Relaxed structures: CaAl2O4

In CaAl2O4, a fraction x of the Ca atoms was replaced by Sr. Every composition used one cell of 14 atoms with 2 of these sites, and the atoms and the lattice relaxed.

CaAl2O4 (P21/m), relaxed in AM05 (VASP):
{"group": "P2_1/m", "cell": {"a": 5.566, "b": 3.776, "c": 7.053, "beta": 101.38}, "sites": [["Al", "2e", 0.1559, 0.25, 0.1129], ["Al", "2e", 0.3464, 0.75, 0.871], ["Ca", "2e", 0.2313, 0.75, 0.428], ["O", "2e", 0.042, 0.75, 0.6958], ["O", "2e", 0.1436, 0.75, 0.075], ["O", "2e", 0.358, 0.25, 0.928], ["O", "2e", 0.4432, 0.25, 0.308]]}

CaAl2O4 (P21/m), relaxed in MS1 (VASP):
{"group": "P2_1/m", "cell": {"a": 5.58, "b": 3.779, "c": 7.102, "beta": 101.36}, "sites": [["Al", "2e", 0.1557, 0.25, 0.1118], ["Al", "2e", 0.3465, 0.75, 0.8718], ["Ca", "2e", 0.231, 0.75, 0.4278], ["O", "2e", 0.0428, 0.75, 0.6983], ["O", "2e", 0.1431, 0.75, 0.0739], ["O", "2e", 0.3581, 0.25, 0.9291], ["O", "2e", 0.4429, 0.25, 0.3052]]}

CaAl2O4 (P21/m), relaxed in PBE0 (VASP):
{"group": "P2_1/m", "cell": {"a": 5.55, "b": 3.763, "c": 7.052, "beta": 101.37}, "sites": [["Al", "2e", 0.1557, 0.25, 0.112], ["Al", "2e", 0.3465, 0.75, 0.8717], ["Ca", "2e", 0.2311, 0.75, 0.4275], ["O", "2e", 0.0427, 0.75, 0.6976], ["O", "2e", 0.1433, 0.75, 0.0742], ["O", "2e", 0.358, 0.25, 0.9286], ["O", "2e", 0.4431, 0.25, 0.3059]]}

CaAl2O4 (P21/m), relaxed in vdW-DF (SIESTA):
{"group": "P2_1/m", "cell": {"a": 5.667, "b": 3.843, "c": 7.198, "beta": 101.43}, "sites": [["Al", "2e", 0.1561, 0.25, 0.1115], ["Al", "2e", 0.3463, 0.75, 0.8702], ["Ca", "2e", 0.2306, 0.75, 0.427], ["O", "2e", 0.0415, 0.75, 0.696], ["O", "2e", 0.1432, 0.75, 0.0738], ["O", "2e", 0.358, 0.25, 0.929], ["O", "2e", 0.443, 0.25, 0.3078]]}

SrCaAl4O8 (Pm), relaxed in PBEsol (our DFT code):
{"group": "Pm", "cell": {"a": 5.598, "b": 3.802, "c": 7.185, "beta": 101.29}, "sites": [["Al", "1a", 0.1552, 0, 0.1085], ["Al", "1a", 0.6536, 0, 0.1269], ["Al", "1b", 0.3472, 0.5, 0.874], ["Al", "1b", 0.8443, 0.5, 0.8897], ["Ca", "1a", 0.7691, 0, 0.5758], ["O", "1a", 0.3582, 0, 0.9283], ["O", "1a", 0.4464, 0, 0.3016], ["O", "1a", 0.8568, 0, 0.9262], ["O", "1a", 0.9526, 0, 0.2981], ["O", "1b", 0.0395, 0.5, 0.7026], ["O", "1b", 0.1434, 0.5, 0.0707], ["O", "1b", 0.562, 0.5, 0.6993], ["O", "1b", 0.6412, 0.5, 0.0698], ["Sr", "1b", 0.2305, 0.5, 0.4285]]}

SrCaAl4O8 (Pm), relaxed in AM05 (VASP):
{"group": "Pm", "cell": {"a": 5.606, "b": 3.809, "c": 7.208, "beta": 101.27}, "sites": [["Al", "1a", 0.1551, 0, 0.1082], ["Al", "1a", 0.6535, 0, 0.1263], ["Al", "1b", 0.3473, 0.5, 0.8745], ["Al", "1b", 0.8444, 0.5, 0.8901], ["Ca", "1a", 0.7692, 0, 0.5764], ["O", "1a", 0.3583, 0, 0.9287], ["O", "1a", 0.4462, 0, 0.3007], ["O", "1a", 0.8569, 0, 0.9266], ["O", "1a", 0.9523, 0, 0.2971], ["O", "1b", 0.0399, 0.5, 0.7035], ["O", "1b", 0.1433, 0.5, 0.0703], ["O", "1b", 0.5621, 0.5, 0.7001], ["O", "1b", 0.6411, 0.5, 0.0694], ["Sr", "1b", 0.2304, 0.5, 0.4282]]}

SrCaAl4O8 (Pm), relaxed in MS1 (VASP):
{"group": "Pm", "cell": {"a": 5.616, "b": 3.814, "c": 7.251, "beta": 101.24}, "sites": [["Al", "1a", 0.1547, 0, 0.1073], ["Al", "1a", 0.6532, 0, 0.1257], ["Al", "1b", 0.3474, 0.5, 0.8753], ["Al", "1b", 0.8445, 0.5, 0.891], ["Ca", "1a", 0.7701, 0, 0.5768], ["O", "1a", 0.3583, 0, 0.9297], ["O", "1a", 0.4459, 0, 0.2982], ["O", "1a", 0.8573, 0, 0.9277], ["O", "1a", 0.9514, 0, 0.2948], ["O", "1b", 0.0408, 0.5, 0.7054], ["O", "1b", 0.1427, 0.5, 0.0691], ["O", "1b", 0.5621, 0.5, 0.7025], ["O", "1b", 0.6409, 0.5, 0.0683], ["Sr", "1b", 0.2307, 0.5, 0.4283]]}

SrCaAl4O8 (Pm), relaxed in r2SCAN+rVV10 (our DFT code):
{"group": "Pm", "cell": {"a": 5.59, "b": 3.784, "c": 7.191, "beta": 101.27}, "sites": [["Al", "1a", 0.155, 0, 0.1077], ["Al", "1a", 0.6536, 0, 0.1264], ["Al", "1b", 0.3473, 0.5, 0.8746], ["Al", "1b", 0.8445, 0.5, 0.8904], ["Ca", "1a", 0.7692, 0, 0.5756], ["O", "1a", 0.3581, 0, 0.9285], ["O", "1a", 0.4463, 0, 0.2996], ["O", "1a", 0.857, 0, 0.9267], ["O", "1a", 0.9518, 0, 0.2963], ["O", "1b", 0.0401, 0.5, 0.7043], ["O", "1b", 0.1432, 0.5, 0.0702], ["O", "1b", 0.5622, 0.5, 0.7012], ["O", "1b", 0.6412, 0.5, 0.0694], ["Sr", "1b", 0.2306, 0.5, 0.429]]}

SrCaAl4O8 (Pm), relaxed in PBE0 (VASP):
{"group": "Pm", "cell": {"a": 5.587, "b": 3.797, "c": 7.205, "beta": 101.25}, "sites": [["Al", "1a", 0.1549, 0, 0.1074], ["Al", "1a", 0.6533, 0, 0.1256], ["Al", "1b", 0.3475, 0.5, 0.8753], ["Al", "1b", 0.8446, 0.5, 0.8908], ["Ca", "1a", 0.7694, 0, 0.577], ["O", "1a", 0.3583, 0, 0.9293], ["O", "1a", 0.446, 0, 0.2986], ["O", "1a", 0.8572, 0, 0.9273], ["O", "1a", 0.9516, 0, 0.2952], ["O", "1b", 0.0407, 0.5, 0.7052], ["O", "1b", 0.143, 0.5, 0.0696], ["O", "1b", 0.562, 0.5, 0.7021], ["O", "1b", 0.6411, 0.5, 0.0687], ["Sr", "1b", 0.2303, 0.5, 0.428]]}

SrCaAl4O8 (Pm), relaxed in HSE06 (our DFT code):
{"group": "Pm", "cell": {"a": 5.586, "b": 3.8, "c": 7.196, "beta": 101.26}, "sites": [["Al", "1a", 0.1549, 0, 0.1075], ["Al", "1a", 0.6533, 0, 0.1257], ["Al", "1b", 0.3475, 0.5, 0.8753], ["Al", "1b", 0.8446, 0.5, 0.8907], ["Ca", "1a", 0.7694, 0, 0.577], ["O", "1a", 0.3583, 0, 0.9292], ["O", "1a", 0.4461, 0, 0.2992], ["O", "1a", 0.8571, 0, 0.9271], ["O", "1a", 0.9519, 0, 0.2957], ["O", "1b", 0.0405, 0.5, 0.7046], ["O", "1b", 0.1431, 0.5, 0.0698], ["O", "1b", 0.5619, 0.5, 0.7015], ["O", "1b", 0.6411, 0.5, 0.0688], ["Sr", "1b", 0.2303, 0.5, 0.4279]]}

SrCaAl4O8 (Pm), relaxed in vdW-DF (SIESTA):
{"group": "Pm", "cell": {"a": 5.708, "b": 3.882, "c": 7.353, "beta": 101.31}, "sites": [["Al", "1a", 0.155, 0, 0.1064], ["Al", "1a", 0.6537, 0, 0.1276], ["Al", "1b", 0.3475, 0.5, 0.8741], ["Al", "1b", 0.8442, 0.5, 0.891], ["Ca", "1a", 0.7698, 0, 0.5777], ["O", "1a", 0.3585, 0, 0.9296], ["O", "1a", 0.4459, 0, 0.3006], ["O", "1a", 0.8573, 0, 0.9276], ["O", "1a", 0.9526, 0, 0.297], ["O", "1b", 0.0393, 0.5, 0.7036], ["O", "1b", 0.1428, 0.5, 0.069], ["O", "1b", 0.5624, 0.5, 0.7002], ["O", "1b", 0.6411, 0.5, 0.0683], ["Sr", "1b", 0.2298, 0.5, 0.4273]]}

SrAl2O4 (P21/m), relaxed in AM05 (VASP):
{"group": "P2_1/m", "cell": {"a": 5.631, "b": 3.846, "c": 7.34, "beta": 101.12}, "sites": [["Al", "2e", 0.1547, 0.25, 0.106], ["Al", "2e", 0.3475, 0.75, 0.8771], ["O", "2e", 0.0458, 0.75, 0.7096], ["O", "2e", 0.1429, 0.75, 0.0694], ["O", "2e", 0.3591, 0.25, 0.931], ["O", "2e", 0.4409, 0.25, 0.2935], ["Sr", "2e", 0.2301, 0.75, 0.4247]]}

SrAl2O4 (P21/m), relaxed in MS1 (VASP):
{"group": "P2_1/m", "cell": {"a": 5.64, "b": 3.852, "c": 7.381, "beta": 101.08}, "sites": [["Al", "2e", 0.1545, 0.25, 0.1053], ["Al", "2e", 0.3477, 0.75, 0.8778], ["O", "2e", 0.0467, 0.75, 0.7116], ["O", "2e", 0.1424, 0.75, 0.0683], ["O", "2e", 0.3592, 0.25, 0.9321], ["O", "2e", 0.4408, 0.25, 0.2913], ["Sr", "2e", 0.2302, 0.75, 0.4248]]}

SrAl2O4 (P21/m), relaxed in r2SCAN+rVV10 (our DFT code):
{"group": "P2_1/m", "cell": {"a": 5.614, "b": 3.82, "c": 7.327, "beta": 101.11}, "sites": [["Al", "2e", 0.1546, 0.25, 0.1056], ["Al", "2e", 0.3475, 0.75, 0.8772], ["O", "2e", 0.0463, 0.75, 0.7106], ["O", "2e", 0.1427, 0.75, 0.0694], ["O", "2e", 0.3589, 0.25, 0.9309], ["O", "2e", 0.4409, 0.25, 0.2922], ["Sr", "2e", 0.2304, 0.75, 0.4259]]}

SrAl2O4 (P21/m), relaxed in vdW-DF (SIESTA):
{"group": "P2_1/m", "cell": {"a": 5.734, "b": 3.927, "c": 7.484, "beta": 101.16}, "sites": [["Al", "2e", 0.1549, 0.25, 0.1047], ["Al", "2e", 0.3475, 0.75, 0.8762], ["O", "2e", 0.0453, 0.75, 0.7095], ["O", "2e", 0.1425, 0.75, 0.0681], ["O", "2e", 0.3593, 0.25, 0.9321], ["O", "2e", 0.4408, 0.25, 0.2936], ["Sr", "2e", 0.2296, 0.75, 0.4237]]}
